Relaxed structures: LaYAl2O6

In LaYAl2O6, every Y atom was replaced by Sc, Lu or Bi. Each began in the structure of LaYAl2O6, and the atoms and the lattice relaxed within its symmetry.

LaLuAl2O6 (R32), unstable to distortion according to a learned potential, relaxed in PBE (VASP):
{"group": "R32", "cell": {"a": 5.338, "c": 12.955}, "sites": [["Al", "6c", 0, 0, 0.2504], ["La", "3a", 0, 0, 0], ["Lu", "3b", 0, 0, 0.5], ["O", "9d", 0, 0.4465, 0], ["O", "9e", 0, 0.5844, 0.5]]}
